Cubic CuPF6 from first principles

CuPF6 was derived from LiPF6 (Fm-3m) by replacing Li by Cu.

PBEsol: plane-wave DFT (VASP), gave the structure
HSE06: hybrid DFT (Quantum ESPRESSO), at the PBEsol geometry
PET-MAD-S 1.6: machine-learned potential, relaxed for itself
r2SCAN: meta-GGA DFT (Quantum ESPRESSO), at the PBEsol geometry

Computing times, on virtual CPUs of a shared AMD EPYC server
Method | k-points | One run
PBEsol (VASP) | 6×6×6 | not given
r2SCAN (Quantum ESPRESSO) | 6×6×6 | 4.7 min on 4 CPUs
HSE06 (Quantum ESPRESSO) | 3×3×3 | 6.1 min on 6 CPUs
TPSSh (VASP) | 3×3×3 | not given
HSE06+BSE (VASP) | 5×5×5 | not given
PET-MAD-S 1.6 | n/a | 2.3 s on 1 CPU
One run is the wall time to compute the 8-atom cell from scratch, at fixed geometry with those k-points, plus any analysis of its bands, orbitals and charges, which differs between methods. The time of a method with +BSE in its name includes its semilocal bands and screening, but not the run whose gap it borrows.

A machine-learned potential finds that this structure, once disturbed, distorts and gains at least 13 meV per atom. The formation energy's elemental references include orthorhombic P.

Property | Method and value
Band gap (eV) | PBEsol gives 0.70, HSE06 gives 3.33, r2SCAN gives 1.45
Formation energy (eV/atom) | PBEsol gives −2.154, PET-MAD-S 1.6 gives −2.353
Volume per atom (Å³) | PBEsol gives 13.97, PET-MAD-S 1.6 gives 14.02
Bulk modulus (GPa) | PBEsol gives 45, PET-MAD-S 1.6 gives 39
Harmonic-mean electron mass (m_e) | PBEsol gives 0.550, r2SCAN gives 0.558
Shear modulus (GPa) | PBEsol gives 5, PET-MAD-S 1.6 gives 4

In PBEsol the gap is direct; the valence edge is mainly Cu d; the conduction edge is mainly Cu s, P s and F s. Excitons were added by the Bethe-Salpeter equation (HSE06+BSE, in VASP), on r2SCAN bands moved rigidly to the gap of HSE06. In tests, such excitons' binding energies lay 10 to 90% above those of published calculations. The ions are held still. In a polar crystal their screening weakens the real binding, at times severalfold if it is well under 1 eV. In HSE06+BSE, the lowest direct exciton's binding energy is 2.19 eV. The binding energy counts from the smallest direct gap, and that exciton is dark or weak.

At 0 K, PBEsol finds it unstable, with imaginary vibration at the zone centre (down to 59i cm⁻¹).

Cubic, Fm-3m (No. 225), with a = 7.646 Å
Cu 4a (0, 0, 0)
F 24e (0, 0, 0.286)
P 4b (0, 0, 1/2)

Cu has 6 F at 2.19 Å; P has 6 F at 1.64 Å.